HfZrWN3 (P3m1)

HfZrWN3 was modelled from HfZrTiN3 (P3m1; itself made from ZrN by substitution) by replacing Ti by W.

How was it computed?
Structure relaxed by PBE in the program GPAW. Relaxed separately: the machine-learned potential MACE-MPA-0 and RPBE (VASP).

Computing times, on virtual CPUs of a shared server
Method | k-points | One run
PBE (GPAW) | 13×13×5 | 1.8 min on 4 CPUs
RPBE (VASP) | 13×13×5 | not given
r2SCAN+rVV10 (VASP) | 13×13×5 | not given
MACE-MPA-0 | n/a | under 1 s on 1 CPU
One run is the wall time to compute the 6-atom cell from scratch, at fixed geometry with those k-points, plus any analysis of its bands, orbitals and charges, which differs between methods.

A machine-learned potential finds that this structure, once disturbed, distorts and gains at least 20 meV per atom. The density of states is a broadened average over interpolated bands, and can be 20% or more from the value at the Fermi level itself.

Where are the atoms?
data_HfZrWN3
_symmetry_space_group_name_H-M 'P3m1'
_symmetry_Int_Tables_number 156
_cell_length_a 3.185
_cell_length_b 3.185
_cell_length_c 7.702
_cell_angle_alpha 90
_cell_angle_beta 90
_cell_angle_gamma 120
loop_
_atom_site_label
_atom_site_fract_x
_atom_site_fract_y
_atom_site_fract_z
N1 0 0 0.9924
N2 0.6667 0.3333 0.3287
N3 0.3333 0.6667 0.6804
W1 0.6667 0.3333 0.8323
Zr1 0 0 0.506
Hf1 0.3333 0.6667 0.1603

What does the calculation predict?
Formation energy (eV/atom): PBE gives −1.082, MACE-MPA-0 gives −1.190, RPBE gives −0.924
Volume per atom (Å³): PBE gives 11.28, MACE-MPA-0 gives 11.48, RPBE gives 11.45
Bulk modulus (GPa): MACE-MPA-0 gives 268
Density of states at E_F (states/eV per atom): PBE gives 0.44, RPBE gives 0.46

It has no band gap in PBE, and the states at the Fermi level are mainly W d and Zr d.

What is known of its stability?
At 0 K, MACE-MPA-0 finds it unstable, with imaginary vibration in a supercell of 24 atoms (down to 112i cm⁻¹).